Monoclinic Fe3CoNi4 from first principles

This crystal was modelled from Fe3Co5 (Amm2; itself made from Co by substitution) by replacing 80% of the Co by Ni in an ordered pattern.

How was it computed?
VASP relaxed the cell in PBEsol, with PBE PAW potentials (Fe, Co, Ni), a 450 eV cutoff, Gaussian smearing of 0.1 eV. A copy was also relaxed with the machine-learned potential PET-OMat-S.

Computing times, on virtual CPUs of a shared server
Method | k-points | One run
PBEsol (VASP) | 9×8×8 | 2.2 min on 12 CPUs
PET-OMat-S | n/a | under 1 s on 1 CPU
One run is the wall time to compute the 8-atom cell from scratch, at fixed geometry with those k-points, plus any analysis of its bands, orbitals and charges, which differs between methods.

Bulk Fe3CoNi4 was computed with parallel spins. At its relaxed geometry under PBEsol, one antiparallel start ends about 70 meV per magnetic atom higher, and no other order was tried.

Where are the atoms?
data_Fe3CoNi4
_symmetry_space_group_name_H-M 'Pm'
_symmetry_Int_Tables_number 6
_cell_length_a 4.91
_cell_length_b 4.032
_cell_length_c 4.936
_cell_angle_alpha 90
_cell_angle_beta 119.27
_cell_angle_gamma 90
loop_
_atom_site_label
_atom_site_fract_x
_atom_site_fract_y
_atom_site_fract_z
Fe1 0.3282 0.5 0.1582
Fe2 0.832 0.5 0.1568
Fe3 0.1719 0 0.3421
Ni1 0.8313 0.5 0.6605
Co1 0.164 0 0.8407
Ni2 0.673 0 0.3406
Ni3 0.3329 0.5 0.6665
Ni4 0.6666 0 0.8347

What does the calculation predict?
Property | PBEsol | PET-OMat-S
Formation energy (eV/atom) | 0.005 | −0.009
Spin moment per atom (μB) | 1.43 | n/a
Volume per atom (Å³) | 10.66 | 10.58
Bulk modulus (GPa) | n/a | 161

It has no band gap in PBEsol, and the states at the Fermi level are mainly Ni d and Fe d.

What is known of its stability?
At 0 K, PET-OMat-S finds no imaginary vibration in a supercell of 64 atoms. Its PBEsol energy of mixing from Fe3Co5 and Fe3Ni5 in the Amm2 structure is −8 meV/atom.